Crystal record: CoTe5 (Cmmm)

CoTe5 was built from MnTe5 (Cmmm) by replacing Mn by Co.

Structure relaxed by PBEsol in the program VASP.

Computing times, on virtual CPUs of a shared Intel Xeon server
Method | k-points | One run
PBEsol (VASP) | 10×10×6 | not given
PBEsol+DMFT (w2dynamics) | 10×6×10 | 8.1 min on 8 CPUs
One run is the wall time to compute the 6-atom cell from scratch, at fixed geometry with those k-points, plus any analysis of its bands, orbitals and charges, which differs between methods. DMFT's k-points and times are for primitive cells, which can have fewer atoms, and one run covers its bands and all the iterations of its loop.

The properties listed below are for a state with no moment on Co. The density of states is a broadened average over interpolated bands, and can be 20% or more from the value at the Fermi level itself.

The crystal is orthorhombic, Cmmm (No. 65), with a = 3.878 Å, b = 14.399 Å, c = 5.874 Å. Its sites are Co 2a (0, 0, 0); Te 2d (0, 0, 1/2), 4i (0, 0.3877, 0), 4j (0, 0.3382, 1/2).

Property | PBEsol
Formation energy (eV/atom) | 0.022
Volume per atom (Å³) | 27.33
Density of states at E_F (states/eV per atom) | 0.60

It has no band gap in PBEsol, and the states at the Fermi level are mainly Te p and Co d. The hybrid HSE06 in the program VASP has no result, as it failed a test of convergence. The machine-learned potential SevenNet-0 has no result, as it relaxes the crystal to another structure. Dynamical mean-field theory (PBEsol+DMFT in w2dynamics; U = 7.3 eV and J = 0.88 eV on Co d; a static U of 2 eV on Te p) describes the paramagnet at 600 K. Such results depend on U and J, and some true Mott insulators stay metals. The paramagnet is a Fermi liquid. It has a mass enhancement of 1.3 and no large unscreened d moment.

In PBEsol it is unstable against its elements.